Computed properties of VReIr6 (P-6m2)

The starting structure is that of MoRu3 (P6_3/mmc), with Ru replaced by Ir and Mo replaced by equal parts of V and Re in one ordered arrangement.

PBE: plane-wave DFT (VASP), gave the structure
PET-OMat-S: machine-learned potential, relaxed for itself

Computing times, on virtual CPUs of a shared server
Method | k-points | One run
PBE (VASP) | 7×7×8 | 2.5 min on 4 CPUs
PET-OMat-S | n/a | under 1 s on 1 CPU
One run is the wall time to compute the 8-atom cell from scratch, at fixed geometry with those k-points, plus any analysis of its bands, orbitals and charges, which differs between methods.

The density of states is a broadened average over interpolated bands, and can be 20% or more from the value at the Fermi level itself.

The crystal is hexagonal (P-6m2). Its primitive cell in fractional coordinates:
a, b, c = 5.494, 5.494, 4.377 Å; α, β, γ = 90°, 90°, 120°
V 0.3333 0.6667 0.5
Re 0.6667 0.3333 0
Ir 0.8322 0.1678 0.5
Ir 0.3355 0.1678 0.5
Ir 0.8322 0.6645 0.5
Ir 0.1673 0.8327 0
Ir 0.6655 0.8327 0
Ir 0.1673 0.3345 0

Property | Method and value
Formation energy (eV/atom) | PBE gives −0.347, PET-OMat-S gives −0.356
Volume per atom (Å³) | PBE gives 14.30, PET-OMat-S gives 14.29
Bulk modulus (GPa) | PET-OMat-S gives 363
Density of states at E_F (states/eV per atom) | PBE gives 0.68

It has no band gap in PBE, and the states at the Fermi level are mainly Ir d.

At 0 K, PET-OMat-S finds no imaginary vibration in a supercell of 64 atoms.